Relaxed structures: GeSi2N4

In GeSi2N4, one N atom in 16 (next to 1 Ge and 3 Si) was replaced by C, O or Se. All runs used one cell of 28 atoms, in which the atoms and the lattice relaxed.

C substituting for N (next to 1 Ge and 3 Si) in GeSi2N4 (Imma), 1 in 16, spin-polarized, relaxed in PBEsol (VASP):
28
Lattice="-5.5817 0 0 0 -5.6472 0.0192 0 -0.0271 7.9451" pbc="T T T"
Ge -2.791 -2.829 0.029
N -4.144 -1.432 0.121
N -1.437 -1.432 0.121
Si 0 -4.244 0.993
N -2.791 -2.741 1.997
N 0 -2.738 1.995
Si -4.182 -1.419 1.994
Si -1.4 -1.419 1.994
N -2.791 -0.096 1.98
N 0 -0.101 1.995
Si -2.791 -4.238 3.003
N -4.21 -1.428 3.871
N -1.372 -1.428 3.871
Ge 0 -5.648 4
Ge 0 -2.83 3.972
N -4.209 -4.225 4.062
N -1.373 -4.225 4.062
Si -2.791 -1.43 4.939
N -2.791 -5.587 5.972
C 0 -5.604 5.984
Si -4.188 -4.22 5.957
Si -1.393 -4.22 5.957
N -2.791 -2.928 5.978
N 0 -2.934 5.964
Si 0 -1.472 7.01
N -4.151 -4.266 7.869
N -1.431 -4.266 7.869
Ge -2.791 -0.039 7.939

O substituting for N (next to 1 Ge and 3 Si) in GeSi2N4 (Imma), 1 in 16, relaxed in PBEsol (VASP):
28
Lattice="-5.6133 0 0 0 -5.6118 0.002 0 -0.0028 7.9416" pbc="T T T"
Ge -2.807 -2.815 0.026
N -4.179 -1.415 0.097
N -1.435 -1.415 0.097
Si 0 -4.197 0.938
N -2.807 -2.729 2.001
N 0 -2.718 1.986
Si -4.206 -1.411 1.984
Si -1.407 -1.411 1.984
N -2.807 -0.096 1.988
N 0 -0.085 1.959
Si -2.807 -4.226 3.028
Ge 0 -5.589 3.878
N -4.247 -1.389 3.884
N -1.367 -1.389 3.884
Ge 0 -2.792 3.967
N -4.246 -4.217 4.093
N -1.367 -4.217 4.093
Si -2.807 -1.368 4.913
N -2.807 -2.862 5.949
O 0 -5.613 6.022
N -2.807 -5.501 5.953
Si -4.16 -4.148 5.951
Si -1.453 -4.148 5.951
N 0 -2.932 5.962
Si 0 -1.478 7.036
N -4.188 -4.219 7.824
N -1.425 -4.219 7.824
Ge -2.807 -0.006 7.94

Se substituting for N (next to 1 Ge and 3 Si) in GeSi2N4 (Imma), 1 in 16, relaxed in PBEsol (VASP):
28
Lattice="-5.6946 0 0 0 -5.7168 0.0278 0 -0.039 8.1079" pbc="T T T"
Ge -2.847 -2.907 0.143
N -4.189 -1.498 0.189
N -1.506 -1.498 0.189
Si 0 -4.258 0.965
N 0 -2.758 2.05
N -2.847 -0.096 2.028
N 0 -0.083 1.956
N -2.847 -2.796 2.082
Si -4.237 -1.444 2.054
Si -1.457 -1.444 2.054
Si -2.847 -4.296 3.079
Ge 0 -5.635 3.873
N -4.294 -1.404 3.911
N -1.401 -1.404 3.911
Ge 0 -2.808 4.047
N -4.294 -4.253 4.14
N -1.4 -4.253 4.14
Si -2.847 -1.356 4.981
Si -4.164 -4.179 6.03
Si -1.53 -4.179 6.03
N -2.847 -5.557 6.065
N 0 -3.076 6.073
N -2.847 -2.872 6.061
Se 0 -0.178 6.184
Si 0 -1.983 7.498
N -4.219 -4.301 8.028
N -1.475 -4.301 8.028
Ge -2.847 -0.048 8.084
